Computed properties of Sr3Zn6Ga3Pb2Ge (Fmm2)

This crystal was built from SrZn2GaGe (I4mm) by replacing 66.7% of the Ge by Pb in an ordered pattern.

Method
We optimised the atoms and lattice with plane-wave r2SCAN in VASP, keeping the symmetry. For comparison we relaxed it with PBEsol (VASP) and the machine-learned potential PET-OMAD-S.

Computing times, on virtual CPUs of a shared Intel Xeon server
Method | k-points | One run
r2SCAN (VASP) | 6×6×6 | not given
r2SCAN (GPAW) | 6×6×6 | 40 min on 8 CPUs
PBEsol (VASP) | 6×6×6 | not given
PET-OMAD-S | n/a | under 1 s on 1 CPU
One run is the wall time to compute the 15-atom cell from scratch, at fixed geometry with those k-points, plus any analysis of its bands, orbitals and charges, which differs between methods.

The density of states is a broadened average over interpolated bands, and can be 20% or more from the value at the Fermi level itself.

Structure
The crystal is orthorhombic (Fmm2). Its primitive cell in POSCAR format:
Sr3Zn6Ga3Pb2Ge
1.0
-4.4253 -4.4253 0
2.2126 2.2126 5.6133
-4.458 8.8832 0
Zn Ga Pb Ge Sr
6 3 2 1 3
Direct
0.4514 0.5082 0.8501
0.7644 0.5289 0.5
0.0568 0.5082 0.1499
0.907 0.5082 0.8501
0.2644 0.5289 0.5
0.6012 0.5082 0.1499
0.3755 0.751 0
0.7066 0.7428 0.6703
0.0363 0.7428 0.3297
0.9551 0.2386 0.6717
0.2834 0.2386 0.3283
0.6058 0.2116 0
0.0008 0.0016 0
0.3253 0.981 0.6695
0.6558 0.981 0.3305

Properties
Property | Method and value
Formation energy (eV/atom) | r2SCAN gives −0.378, PBEsol gives −0.323, PET-OMAD-S gives −0.332
Volume per atom (Å³) | r2SCAN gives 22.09, PBEsol gives 21.58, PET-OMAD-S gives 21.60
Density of states within 0.4 eV of E_F (states/eV per atom) | r2SCAN gives 0.25, PBEsol gives 0.27

It has no band gap in r2SCAN.

Stability
At 0 K, PET-OMAD-S finds it unstable against strain. Its r2SCAN energy of mixing from SrZn2GaGe and SrZn2GaPb in the I4mm structure is +4 meV/atom.